Relaxed structures: HfTiN2

In HfTiN2, every Ti atom was replaced by V, Zr, Mo or Ru. Each began in the structure of HfTiN2, and the atoms and the lattice relaxed within its symmetry.

HfVN2 (P-6m2), relaxed in PBEsol (GPAW):
{"group": "P-6m2", "cell": {"a": 2.943, "c": 5.316}, "sites": [["Hf", "1d", "1/3", "2/3", 0.5], ["N", "2i", "2/3", "1/3", 0.2314], ["V", "1a", 0, 0, 0]]}

HfMoN2 (P-6m2), relaxed in PBEsol (GPAW):
{"group": "P-6m2", "cell": {"a": 2.978, "c": 5.515}, "sites": [["Hf", "1d", "1/3", "2/3", 0.5], ["Mo", "1a", 0, 0, 0], ["N", "2i", "2/3", "1/3", 0.2358]]}

HfVN2 (P-6m2), held on the lattice of HfTiN2, relaxed in PBEsol (GPAW):
{"group": "P-6m2", "cell": {"a": 3.035, "c": 5.235}, "sites": [["Hf", "1d", "1/3", "2/3", 0.5], ["N", "2i", "2/3", "1/3", 0.2345], ["V", "1a", 0, 0, 0]]}
